Relaxed structures: CuBSe2

Biaxial strain was applied to CuBSe2 in the (100) plane. Positive strain is tensile. The atoms and the rest of the lattice relaxed, so that the only stress is the imposed one.

CuBSe2 (I-42d), relaxed in LDA (GPAW):
{"group": "I-42d", "cell": {"a": 5.191, "c": 9.586}, "sites": [["B", "4b", 0, 0, 0.5], ["Cu", "4a", 0, 0, 0], ["Se", "8d", 0.2059, 0.75, 0.625]]}

CuBSe2 (I-42d), -0.5% biaxial strain in the (100) plane, relaxed in HSE06 (VASP):
{"group": "I2_12_12_1", "cell": {"a": 5.295, "b": 5.347, "c": 9.53}, "sites": [["B", "4c", 0, 0.25, 0.1253], ["Cu", "4c", 0, 0.25, 0.6242], ["Se", "4a", 0.1989, 0.5, 0.25], ["Se", "4b", 0.25, 0.0522, 0]]}

CuBSe2 (I-42d), -0.5% biaxial strain in the (100) plane, relaxed in PBEsol (VASP):
{"group": "I2_12_12_1", "cell": {"a": 5.222, "b": 5.275, "c": 9.599}, "sites": [["B", "4c", 0, 0.25, 0.1253], ["Cu", "4c", 0, 0.25, 0.6242], ["Se", "4a", 0.2055, 0.5, 0.25], ["Se", "4b", 0.25, 0.0457, 0]]}

CuBSe2 (I-42d), -0.5% biaxial strain in the (100) plane, relaxed in r2SCAN (VASP):
{"group": "I2_12_12_1", "cell": {"a": 5.263, "b": 5.315, "c": 9.623}, "sites": [["B", "4c", 0, 0.25, 0.1252], ["Cu", "4c", 0, 0.25, 0.6243], ["Se", "4a", 0.204, 0.5, 0.25], ["Se", "4b", 0.25, 0.0471, 0]]}

CuBSe2 (I-42d), +0.5% biaxial strain in the (100) plane, relaxed in HSE06 (VASP):
{"group": "I2_12_12_1", "cell": {"a": 5.296, "b": 5.348, "c": 9.626}, "sites": [["B", "4c", 0, 0.25, 0.1252], ["Cu", "4c", 0, 0.25, 0.6242], ["Se", "4a", 0.199, 0, 0.25], ["Se", "4b", 0.25, 0.4479, 0]]}

CuBSe2 (I-42d), +0.5% biaxial strain in the (100) plane, relaxed in PBEsol (VASP):
{"group": "I2_12_12_1", "cell": {"a": 5.221, "b": 5.274, "c": 9.695}, "sites": [["B", "4c", 0, 0.25, 0.1253], ["Cu", "4c", 0, 0.25, 0.6242], ["Se", "4a", 0.2057, 0, 0.25], ["Se", "4b", 0.25, 0.4545, 0]]}

CuBSe2 (I-42d), +0.5% biaxial strain in the (100) plane, relaxed in r2SCAN (VASP):
{"group": "I2_12_12_1", "cell": {"a": 5.264, "b": 5.316, "c": 9.719}, "sites": [["B", "4c", 0, 0.25, 0.1252], ["Cu", "4c", 0, 0.25, 0.6244], ["Se", "4a", 0.2041, 0, 0.25], ["Se", "4b", 0.25, 0.4531, 0]]}

CuBSe2 (I-42d), +1% biaxial strain in the (100) plane, relaxed in HSE06 (VASP):
{"group": "I2_12_12_1", "cell": {"a": 5.272, "b": 5.375, "c": 9.674}, "sites": [["B", "4c", 0, 0.25, 0.1255], ["Cu", "4c", 0, 0.25, 0.6235], ["Se", "4a", 0.1995, 0, 0.25], ["Se", "4b", 0.25, 0.4473, 0]]}

CuBSe2 (I-42d), +1% biaxial strain in the (100) plane, relaxed in PBEsol (VASP):
{"group": "I2_12_12_1", "cell": {"a": 5.195, "b": 5.301, "c": 9.744}, "sites": [["B", "4c", 0, 0.25, 0.1255], ["Cu", "4c", 0, 0.25, 0.6235], ["Se", "4a", 0.2063, 0, 0.25], ["Se", "4b", 0.25, 0.454, 0]]}

CuBSe2 (I-42d), +1% biaxial strain in the (100) plane, relaxed in r2SCAN (VASP):
{"group": "I2_12_12_1", "cell": {"a": 5.239, "b": 5.342, "c": 9.768}, "sites": [["B", "4c", 0, 0.25, 0.1254], ["Cu", "4c", 0, 0.25, 0.6238], ["Se", "4a", 0.2047, 0, 0.25], ["Se", "4b", 0.25, 0.4526, 0]]}

CuBSe2 (I-42d), +1% biaxial strain in the (100) plane, relaxed in LDA (GPAW):
{"group": "I2_12_12_1", "cell": {"a": 5.138, "b": 5.243, "c": 9.682}, "sites": [["B", "4c", 0, 0.25, 0.1255], ["Cu", "4c", 0, 0.25, 0.6236], ["Se", "4a", 0.2073, 0, 0.25], ["Se", "4b", 0.25, 0.455, 0]]}

CuBSe2 (I-42d), +1% biaxial strain in the (100) plane, other dimensions held, relaxed in HSE06 (VASP):
{"group": "I2_12_12_1", "cell": {"a": 5.322, "b": 5.375, "c": 9.674}, "sites": [["B", "4c", 0, 0.25, 0.1252], ["Cu", "4c", 0, 0.25, 0.6243], ["Se", "4a", 0.1985, 0, 0.25], ["Se", "4b", 0.25, 0.4474, 0]]}

CuBSe2 (I-42d), +1% biaxial strain in the (100) plane, other dimensions held, relaxed in PBEsol (VASP):
{"group": "I2_12_12_1", "cell": {"a": 5.248, "b": 5.301, "c": 9.744}, "sites": [["B", "4c", 0, 0.25, 0.1252], ["Cu", "4c", 0, 0.25, 0.6242], ["Se", "4a", 0.2054, 0, 0.25], ["Se", "4b", 0.25, 0.4543, 0]]}

CuBSe2 (I-42d), +1% biaxial strain in the (100) plane, other dimensions held, relaxed in r2SCAN (VASP):
{"group": "I2_12_12_1", "cell": {"a": 5.289, "b": 5.342, "c": 9.768}, "sites": [["B", "4c", 0, 0.25, 0.1252], ["Cu", "4c", 0, 0.25, 0.6244], ["Se", "4a", 0.2038, 0, 0.25], ["Se", "4b", 0.25, 0.4527, 0]]}
